Magnetic moments of CaCo2O3 (Pmmn)

The starting structure is that of CaCu2O3 (Pmmn), with Cu replaced by Co.

VASP relaxed the atoms and the lattice in PBE+U, with PBE PAW potentials (O, Ca_pv, Co), a 520 eV cutoff, Gaussian smearing of 0.05 eV, U = 3.32 eV on Co d and 4×4×2 k-points along the computed cell's own vectors. r2SCAN was run once at that geometry, with no U, from the same starting spins. The spins are collinear and spin–orbit coupling is left out, so no moment has an orbital part. An atom's moment is the part within a sphere round it, so the atoms' moments needn't add up to the cell's. In a test, such moments on V to Ni lay typically 0.2 to 0.4 μB from measured ordered moments. In a test, a search of spin orders like the one below ended with antiparallel spins for three in four known antiferromagnets, and with parallel ones for seven in eight ferromagnets.

Computing times, on virtual CPUs of a shared Intel Xeon server
Method | k-points | Work | Runs | Total CPU time
PBE+U (VASP) | 4×4×2 | 1 cell of 24 atoms, relaxed | 11 | 11 h
r2SCAN (VASP) | 4×4×2 | 1 cell of 24 atoms, fixed geometry | 1 | 3.8 h
A total includes any relaxation, mostly from another method's geometry, and further runs for band edges, spin states, other properties or references, whose cells and meshes can differ.

The PBE+U formation energy is against the pure elements, each relaxed by the same method but with no U on Co. It includes the fitted corrections of Wang et al. (2021) that the Materials Project uses: −0.687 eV for each O and −1.638 eV for each Co. In a test on known compounds, such values lay typically 0.05 eV per atom from measured enthalpies, and over 0.18 in one case of ten. It doesn't show whether the crystal is stable against other compounds.

Net spin moment of the 24-atom cell: PBE+U gives 0.00 μB, r2SCAN gives 0.00 μB
Formation energy: PBE+U gives −1.856 eV/atom
Volume: PBE+U gives 13.25 Å³ per atom

In PBE+U the state given has antiparallel spins that cancel, and a gap at the computed k-points. Its spins started with sizes of 4 μB on Co. The cell was doubled to hold this order. The crystal was first relaxed from a start with parallel spins, and two other patterns of signs were then tried at that geometry. The lower lay 67 meV per atom of Co below the first state, so it was relaxed in its turn and is the one given. The first had parallel spins, with a net moment of 24.00 μB for this cell. An order that wasn't tried may lie lower. The relaxation kept the symmetry of the atoms and their starting spins. Any distortions of under 0.02 Å were then averaged out.

The crystal is orthorhombic (Pmmn). Its 24-atom cell in extended XYZ format, in Å:
24
Lattice="4.2277 0 3.6445 4.2277 0 -3.6445 0 10.3164 0" pbc="T T T"
O 6.341 0 -1.302
O 4.228 5.158 -2.342
O 4.228 1.633 -0.19
O 2.114 6.791 0.19
O 2.114 3.526 0.19
O 4.228 8.684 -0.19
O 2.114 0 -1.302
O 4.228 5.158 1.302
O 4.228 1.633 3.454
O 6.341 6.791 0.19
O 6.341 3.526 0.19
O 4.228 8.684 3.454
Ca 4.228 0 -2.074
Ca 6.341 5.158 -1.57
Ca 4.228 0 1.57
Ca 2.114 5.158 -1.57
Co 4.228 6.871 -3.212
Co 4.228 3.445 -3.212
Co 6.341 8.603 -0.432
Co 6.341 1.713 -0.432
Co 4.228 6.871 0.432
Co 4.228 3.445 0.432
Co 2.114 8.603 -0.432
Co 2.114 1.713 -0.432

Spin moments in μB, in the same order of atoms:
PBE+U: 0.00 0.00 0.06 −0.06 0.06 −0.06 0.00 0.00 −0.06 0.06 −0.06 0.06 0.00 0.00 0.00 0.00 2.61 −2.61 2.61 −2.61 −2.61 2.61 −2.61 2.61
r2SCAN: 0.00 0.00 0.08 −0.08 0.08 −0.08 0.00 0.00 −0.08 0.08 −0.08 0.08 0.00 0.00 0.00 0.00 2.54 −2.54 2.54 −2.54 −2.54 2.54 −2.54 2.54